Sc3AgGa2 (P4/mmm)

This crystal was built from Sc3ZnGa2 (P4/mmm) by replacing Zn by Ag.

Method
The geometry is from r2SCAN (500 eV cutoff) under symmetry constraints. Values from the hybrid HSE06, PBEsol and the machine-learned potential PET-OMAD-S follow a separate relaxation.

Computing times, on virtual CPUs of a shared Intel Xeon server
Method | k-points | One run
r2SCAN | 12×12×4 | 96 s on 1 CPU
PBEsol | 12×12×4 | 58 s on 1 CPU
r2SCAN+D3(BJ) | 12×12×4 | 54 s on 1 CPU
HSEsol | 10×10×3 | 75 s on 4 CPUs
HSE06 | 10×10×3 | 82 s on 4 CPUs
PET-OMAD-S | n/a | under 1 s on 1 CPU
One run is the wall time to compute the 6-atom cell from scratch, at fixed geometry with those k-points, plus any analysis of its bands, orbitals and charges, which differs between methods.

HSE06 tends to make a metal's bands too wide and its moments too large, so a GGA is often nearer to measurement. The density of states is a broadened average over interpolated bands, and can be 20% or more from the value at the Fermi level itself.

Properties
Property | r2SCAN | HSE06 | PBEsol | PET-OMAD-S
Formation energy (eV/atom) | −0.542 | −0.534 | −0.537 | −0.535
Volume per atom (Å³) | 19.11 | 19.27 | 18.57 | 18.56
Bulk modulus (GPa) | n/a | n/a | 88 | 82
Density of states at E_F (states/eV per atom) | 0.68 | 0.44 | 0.78 | n/a
Shear modulus (GPa) | n/a | n/a | 28 | 31
Debye temperature from elasticity (K) | n/a | n/a | 278 | 295
Highest phonon at Γ (cm⁻¹) | 228 | 224 | 227 | 216

It has no band gap in r2SCAN, and the states at the Fermi level are mainly Sc d. It has none in HSEsol or HSE06 either.

Stability
At 0 K, r2SCAN finds no imaginary vibration at the zone centre.

Structure
data_Sc3AgGa2
_symmetry_space_group_name_H-M 'P4/mmm'
_symmetry_Int_Tables_number 123
_cell_length_a 3.359
_cell_length_b 3.359
_cell_length_c 10.163
_cell_angle_alpha 90
_cell_angle_beta 90
_cell_angle_gamma 90
loop_
_atom_site_label
_atom_site_fract_x
_atom_site_fract_y
_atom_site_fract_z
Sc1 0 0 0
Sc2 0 0 0.3273
Ag1 0.5 0.5 0.5
Ga1 0.5 0.5 0.1662